Computed properties of ZrAgGa (F-43m)

ZrAgGa was derived from ZrCuGa (F-43m) by replacing Cu by Ag.

Method
We optimised the atoms and lattice with plane-wave PBEsol in our DFT code, keeping the symmetry. We then ran the hybrid HSE06 (our DFT code) on the result. For comparison we relaxed it with the machine-learned potential PET-OMat-S and r2SCAN (our DFT code).

Computing times, on virtual CPUs of a shared AMD EPYC server
Method | k-points | One run
PBEsol (our DFT code) | 11×11×11 | 18 s on 1 CPU
r2SCAN (our DFT code) | 11×11×11 | 32 s on 1 CPU
rMS-RPBEl (VASP) | 11×11×11 | not given
HSE06 (our DFT code) | 10×10×10 | 34 s on 6 CPUs
PET-OMat-S | n/a | under 1 s on 1 CPU
One run is the wall time to compute the 3-atom cell from scratch, at fixed geometry with those k-points, plus any analysis of its bands, orbitals and charges, which differs between methods.

Structure
data_ZrAgGa
_symmetry_space_group_name_H-M 'F-43m'
_symmetry_Int_Tables_number 216
_cell_length_a 6.206
_cell_length_b 6.206
_cell_length_c 6.206
_cell_angle_alpha 90
_cell_angle_beta 90
_cell_angle_gamma 90
loop_
_atom_site_label
_atom_site_fract_x
_atom_site_fract_y
_atom_site_fract_z
Ag1 0.25 0.25 0.25
Ga1 0 0 0.5
Zr1 0 0 0

Properties
Band gap (eV): PBEsol gives 0.02, HSE06 gives 0.26, r2SCAN gives 0.23
Formation energy (eV/atom): PBEsol gives −0.173, PET-OMat-S gives −0.135, r2SCAN gives −0.178
Volume per atom (Å³): PBEsol gives 19.92, PET-OMat-S gives 20.78, r2SCAN gives 20.37
Bulk modulus (GPa): PBEsol gives 113, PET-OMat-S gives 99
Shear modulus (GPa): PBEsol gives 41, PET-OMat-S gives 36
Debye temperature from elasticity (K): PBEsol gives 290, PET-OMat-S gives 272
Highest TO phonon at Γ (cm⁻¹): PBEsol gives 209, PET-OMat-S gives 199

The PBEsol gap is so narrow that the bands may be crossed or inverted.

Stability
At 0 K, PBEsol finds no imaginary vibration at the zone centre.